Relaxed structures: H4Hg2N2BrCl

Biaxial strain was applied to H4Hg2N2BrCl in the (001) plane. Positive strain is tensile. Indices refer to the conventional cell of the ordered crystal (Pmm2). The atoms and the rest of the lattice relaxed, so that the only stress is the imposed one.

H4Hg2N2BrCl (Pmm2), relaxed in HSE06 (VASP):
{"group": "Pmm2", "cell": {"a": 4.506, "b": 6.864, "c": 5.32}, "sites": [["Br", "1c", 0.5, 0, 0.283], ["Cl", "1d", 0.5, 0.5, 0.7221], ["H", "2e", 0.1806, 0, 0.6579], ["H", "2f", 0.1809, 0.5, 0.3415], ["Hg", "2g", 0, 0.2511, 0.9981], ["N", "1a", 0, 0, 0.7743], ["N", "1b", 0, 0.5, 0.2255]]}

H4Hg2N2BrCl (Pmm2), relaxed in PBEsol (VASP):
{"group": "Pmm2", "cell": {"a": 4.421, "b": 6.786, "c": 5.178}, "sites": [["Br", "1c", 0.5, 0, 0.2828], ["Cl", "1d", 0.5, 0.5, 0.7144], ["H", "2e", 0.1872, 0, 0.645], ["H", "2f", 0.1876, 0.5, 0.3566], ["Hg", "2g", 0, 0.2513, 0.999], ["N", "1a", 0, 0, 0.7664], ["N", "1b", 0, 0.5, 0.2354]]}

H4Hg2N2BrCl (Pmm2), relaxed in r2SCAN (VASP):
{"group": "Pmm2", "cell": {"a": 4.473, "b": 6.837, "c": 5.274}, "sites": [["Br", "1c", 0.5, 0, 0.2817], ["Cl", "1d", 0.5, 0.5, 0.7234], ["H", "2e", 0.1828, 0, 0.6516], ["H", "2f", 0.1832, 0.5, 0.3482], ["Hg", "2g", 0, 0.2515, 0.9976], ["N", "1a", 0, 0, 0.7689], ["N", "1b", 0, 0.5, 0.2313]]}

H4Hg2N2BrCl (Pmm2), -2.4% biaxial strain in the (001) plane, relaxed in HSE06 (VASP):
{"group": "Pmm2", "cell": {"a": 4.398, "b": 6.699, "c": 5.471}, "sites": [["Br", "1c", 0.5, 0, 0.2854], ["Cl", "1d", 0.5, 0.5, 0.7226], ["H", "2e", 0.1848, 0, 0.6583], ["H", "2f", 0.1851, 0.5, 0.3406], ["Hg", "2g", 0, 0.2513, 0.9976], ["N", "1a", 0, 0, 0.7714], ["N", "1b", 0, 0.5, 0.2279]]}

H4Hg2N2BrCl (Pmm2), -2.4% biaxial strain in the (001) plane, relaxed in PBEsol (VASP):
{"group": "Pmm2", "cell": {"a": 4.315, "b": 6.623, "c": 5.333}, "sites": [["Br", "1c", 0.5, 0, 0.2867], ["Cl", "1d", 0.5, 0.5, 0.713], ["H", "2e", 0.1915, 0, 0.6462], ["H", "2f", 0.1918, 0.5, 0.3549], ["Hg", "2g", 0, 0.2515, 0.9983], ["N", "1a", 0, 0, 0.7642], ["N", "1b", 0, 0.5, 0.2373]]}

H4Hg2N2BrCl (Pmm2), -2.4% biaxial strain in the (001) plane, relaxed in r2SCAN (VASP):
{"group": "Pmm2", "cell": {"a": 4.364, "b": 6.674, "c": 5.439}, "sites": [["Br", "1c", 0.5, 0, 0.2856], ["Cl", "1d", 0.5, 0.5, 0.7216], ["H", "2e", 0.187, 0, 0.6532], ["H", "2f", 0.1874, 0.5, 0.3462], ["Hg", "2g", 0, 0.2516, 0.9971], ["N", "1a", 0, 0, 0.767], ["N", "1b", 0, 0.5, 0.2329]]}

H4Hg2N2BrCl (Pmm2), -1.2% biaxial strain in the (001) plane, relaxed in HSE06 (VASP):
{"group": "Pmm2", "cell": {"a": 4.453, "b": 6.782, "c": 5.395}, "sites": [["Br", "1c", 0.5, 0, 0.2841], ["Cl", "1d", 0.5, 0.5, 0.7224], ["H", "2e", 0.1827, 0, 0.658], ["H", "2f", 0.1829, 0.5, 0.3411], ["Hg", "2g", 0, 0.2512, 0.9978], ["N", "1a", 0, 0, 0.7728], ["N", "1b", 0, 0.5, 0.2268]]}

H4Hg2N2BrCl (Pmm2), -1.2% biaxial strain in the (001) plane, relaxed in PBEsol (VASP):
{"group": "Pmm2", "cell": {"a": 4.368, "b": 6.705, "c": 5.255}, "sites": [["Br", "1c", 0.5, 0, 0.2846], ["Cl", "1d", 0.5, 0.5, 0.7139], ["H", "2e", 0.1893, 0, 0.6455], ["H", "2f", 0.1897, 0.5, 0.3559], ["Hg", "2g", 0, 0.2514, 0.9986], ["N", "1a", 0, 0, 0.7652], ["N", "1b", 0, 0.5, 0.2364]]}

H4Hg2N2BrCl (Pmm2), -1.2% biaxial strain in the (001) plane, relaxed in r2SCAN (VASP):
{"group": "Pmm2", "cell": {"a": 4.418, "b": 6.756, "c": 5.356}, "sites": [["Br", "1c", 0.5, 0, 0.2836], ["Cl", "1d", 0.5, 0.5, 0.7226], ["H", "2e", 0.1849, 0, 0.6523], ["H", "2f", 0.1853, 0.5, 0.3472], ["Hg", "2g", 0, 0.2515, 0.9973], ["N", "1a", 0, 0, 0.7679], ["N", "1b", 0, 0.5, 0.2321]]}

H4Hg2N2BrCl (Pmm2), +1.2% biaxial strain in the (001) plane, relaxed in HSE06 (VASP):
{"group": "Pmm2", "cell": {"a": 4.561, "b": 6.946, "c": 5.248}, "sites": [["Br", "1c", 0.5, 0, 0.2821], ["Cl", "1d", 0.5, 0.5, 0.7214], ["H", "2e", 0.1787, 0, 0.6581], ["H", "2f", 0.1789, 0.5, 0.3417], ["Hg", "2g", 0, 0.251, 0.9984], ["N", "1a", 0, 0, 0.776], ["N", "1b", 0, 0.5, 0.2241]]}

H4Hg2N2BrCl (Pmm2), +1.2% biaxial strain in the (001) plane, relaxed in PBEsol (VASP):
{"group": "Pmm2", "cell": {"a": 4.474, "b": 6.867, "c": 5.104}, "sites": [["Br", "1c", 0.5, 0, 0.2812], ["Cl", "1d", 0.5, 0.5, 0.7144], ["H", "2e", 0.1852, 0, 0.6446], ["H", "2f", 0.1857, 0.5, 0.3572], ["Hg", "2g", 0, 0.2512, 0.9993], ["N", "1a", 0, 0, 0.7678], ["N", "1b", 0, 0.5, 0.2343]]}

H4Hg2N2BrCl (Pmm2), +1.2% biaxial strain in the (001) plane, relaxed in r2SCAN (VASP):
{"group": "Pmm2", "cell": {"a": 4.525, "b": 6.92, "c": 5.195}, "sites": [["Br", "1c", 0.5, 0, 0.2801], ["Cl", "1d", 0.5, 0.5, 0.7237], ["H", "2e", 0.1808, 0, 0.6512], ["H", "2f", 0.1812, 0.5, 0.3489], ["Hg", "2g", 0, 0.2514, 0.9978], ["N", "1a", 0, 0, 0.7702], ["N", "1b", 0, 0.5, 0.2302]]}

H4Hg2N2BrCl (Pmm2), +2.4% biaxial strain in the (001) plane, relaxed in HSE06 (VASP):
{"group": "Pmm2", "cell": {"a": 4.615, "b": 7.029, "c": 5.176}, "sites": [["Br", "1c", 0.5, 0, 0.2818], ["Cl", "1d", 0.5, 0.5, 0.72], ["H", "2e", 0.1767, 0, 0.6584], ["H", "2f", 0.177, 0.5, 0.3417], ["Hg", "2g", 0, 0.2509, 0.9988], ["N", "1a", 0, 0, 0.7779], ["N", "1b", 0, 0.5, 0.2225]]}

H4Hg2N2BrCl (Pmm2), +2.4% biaxial strain in the (001) plane, relaxed in PBEsol (VASP):
{"group": "Pmm2", "cell": {"a": 4.528, "b": 6.949, "c": 5.03}, "sites": [["Br", "1c", 0.5, 0, 0.2799], ["Cl", "1d", 0.5, 0.5, 0.7144], ["H", "2e", 0.1833, 0, 0.6444], ["H", "2f", 0.1838, 0.5, 0.3576], ["Hg", "2g", 0, 0.251, 0.9997], ["N", "1a", 0, 0, 0.7693], ["N", "1b", 0, 0.5, 0.2329]]}

H4Hg2N2BrCl (Pmm2), +2.4% biaxial strain in the (001) plane, relaxed in r2SCAN (VASP):
{"group": "Pmm2", "cell": {"a": 4.579, "b": 7.002, "c": 5.116}, "sites": [["Br", "1c", 0.5, 0, 0.2788], ["Cl", "1d", 0.5, 0.5, 0.7237], ["H", "2e", 0.1789, 0, 0.6508], ["H", "2f", 0.1793, 0.5, 0.3495], ["Hg", "2g", 0, 0.2513, 0.9981], ["N", "1a", 0, 0, 0.7716], ["N", "1b", 0, 0.5, 0.229]]}

H4Hg2N2BrCl (Pmm2), +2.4% biaxial strain in the (001) plane, other dimensions held, relaxed in HSE06 (VASP):
{"group": "Pmm2", "cell": {"a": 4.615, "b": 7.029, "c": 5.32}, "sites": [["Br", "1c", 0.5, 0, 0.2828], ["Cl", "1d", 0.5, 0.5, 0.725], ["H", "2e", 0.1765, 0, 0.6654], ["H", "2f", 0.1767, 0.5, 0.3332], ["Hg", "2g", 0, 0.2508, 0.9981], ["N", "1a", 0, 0, 0.7819], ["N", "1b", 0, 0.5, 0.217]]}

H4Hg2N2BrCl (Pmm2), +2.4% biaxial strain in the (001) plane, other dimensions held, relaxed in PBEsol (VASP):
{"group": "Pmm2", "cell": {"a": 4.528, "b": 6.949, "c": 5.179}, "sites": [["Br", "1c", 0.5, 0, 0.2835], ["Cl", "1d", 0.5, 0.5, 0.7144], ["H", "2e", 0.1829, 0, 0.6524], ["H", "2f", 0.1832, 0.5, 0.3486], ["Hg", "2g", 0, 0.2509, 0.9994], ["N", "1a", 0, 0, 0.774], ["N", "1b", 0, 0.5, 0.2273]]}

H4Hg2N2BrCl (Pmm2), +2.4% biaxial strain in the (001) plane, other dimensions held, relaxed in r2SCAN (VASP):
{"group": "Pmm2", "cell": {"a": 4.579, "b": 7.002, "c": 5.274}, "sites": [["Br", "1c", 0.5, 0, 0.2811], ["Cl", "1d", 0.5, 0.5, 0.7263], ["H", "2e", 0.1786, 0, 0.6589], ["H", "2f", 0.1789, 0.5, 0.34], ["Hg", "2g", 0, 0.2511, 0.9977], ["N", "1a", 0, 0, 0.7764], ["N", "1b", 0, 0.5, 0.223]]}
